BaAu2GaGe (P4/nmm)

The starting structure is a calculated one from the Open Quantum Materials Database.

r2SCAN: meta-GGA DFT (our DFT code), gave the structure
HSE06: hybrid DFT (our DFT code), at the r2SCAN geometry
PBEsol: plane-wave DFT (our DFT code), relaxed for itself
PET-OMat-S: machine-learned potential, relaxed for itself

Computing times, on virtual CPUs of a shared AMD EPYC server
Method | k-points | One run
r2SCAN (our DFT code) | 7×7×3 | 71 s on 1 CPU
r2SCAN (GPAW) | 7×7×3 | not given
PBEsol (our DFT code) | 7×7×3 | 38 s on 1 CPU
TM (VASP) | 7×7×3 | not given
r2SCAN+SOC (our DFT code) | 7×7×3 | 90 s on 2 CPUs
HSE06 (our DFT code) | 7×7×3 | 1.7 min on 6 CPUs
HSE12s+SOC (our DFT code) | 7×7×3 | 5.4 min on 16 CPUs
PET-OMat-S | n/a | under 1 s on 1 CPU
One run is the wall time to compute the 10-atom cell from scratch, at fixed geometry with those k-points, plus any analysis of its bands, orbitals and charges, which differs between methods.

HSE06 tends to make a metal's bands too wide and its moments too large, so a GGA is often nearer to measurement. The density of states is a broadened average over interpolated bands, and can be 20% or more from the value at the Fermi level itself.

Property | Method and value
Formation energy (eV/atom) | r2SCAN gives −0.583, PBEsol gives −0.581, PET-OMat-S gives −0.551
Volume per atom (Å³) | r2SCAN gives 22.67, PBEsol gives 21.98, PET-OMat-S gives 23.55
Bulk modulus (GPa) | PET-OMat-S gives 60
Density of states at E_F (states/eV per atom) | r2SCAN gives 0.43, HSE06 gives 0.36, PBEsol gives 0.46
Highest phonon at Γ (cm⁻¹) | PBEsol gives 174, PET-OMat-S gives 152

It has no band gap in r2SCAN. It has none in HSE06 or HSE12s+SOC either.

At 0 K, PBEsol finds a vibration that is very soft or unstable.

The crystal is tetragonal (P4/nmm). Its primitive cell in JSON:
{"lattice_angstrom": [[4.6268, 0.0, 0.0], [0.0, 4.6268, 0.0], [0.0, 0.0, 10.5904]], "species": ["Ga", "Ga", "Ge", "Ge", "Ba", "Ba", "Au", "Au", "Au", "Au"], "fractional": [[0.0, 0.0, 0.5], [0.5, 0.5, 0.5], [0.5, 0.0, 0.8741], [0.0, 0.5, 0.1259], [0.5, 0.0, 0.2475], [0.0, 0.5, 0.7525], [0.0, 0.0, 0.0], [0.5, 0.5, 0.0], [0.5, 0.0, 0.6234], [0.0, 0.5, 0.3766]]}